Relaxed structures: Cu2ClBr

Superlattices of Cu2ClBr and Li2ClBr were built with (001) interfaces. Each has n planes of Cu and then n of Li, and n was varied. Indices refer to the conventional cell of the ordered crystal (Pmc21). On the hexagonal axes of the simpler crystal in which Cl and Br aren't told apart, (001) is of the type {0001}. Each stands free: its atoms and lattice relaxed, so the two kinds of layer share one in-plane lattice. The two pure crystals are given unstrained, in the same structure.

LiCuClBr (Pm), 2 + 2 superlattice, relaxed in PBEsol (VASP):
{"group": "Pm", "cell": {"a": 6.735, "b": 3.903, "c": 12.795, "beta": 90.09}, "sites": [["Br", "1a", 0.3267, 0, 0.0057], ["Br", "1a", 0.3318, 0, 0.4943], ["Br", "1a", 0.6672, 0, 0.2497], ["Br", "1a", 0.6747, 0, 0.7531], ["Cl", "1b", 0.1649, 0.5, 0.2503], ["Cl", "1b", 0.1659, 0.5, 0.7487], ["Cl", "1b", 0.8338, 0.5, 0.4912], ["Cl", "1b", 0.8361, 0.5, 0.006], ["Cu", "1a", 0.3174, 0, 0.1949], ["Cu", "1a", 0.6789, 0, 0.4402], ["Cu", "1b", 0.1546, 0.5, 0.4302], ["Cu", "1b", 0.846, 0.5, 0.1845], ["Li", "1a", 0.3249, 0, 0.6925], ["Li", "1a", 0.6788, 0, 0.9504], ["Li", "1b", 0.1511, 0.5, 0.9321], ["Li", "1b", 0.8474, 0.5, 0.676]]}

Li2ClBr (Pmc21), relaxed in PBEsol (VASP):
{"group": "Pmc2_1", "cell": {"a": 4.016, "b": 6.94, "c": 6.38}, "sites": [["Br", "2a", 0, 0.3281, 0.0031], ["Cl", "2b", 0.5, 0.1649, 0.5045], ["Li", "2a", 0, 0.3216, 0.6066], ["Li", "2b", 0.5, 0.1518, 0.1357]]}
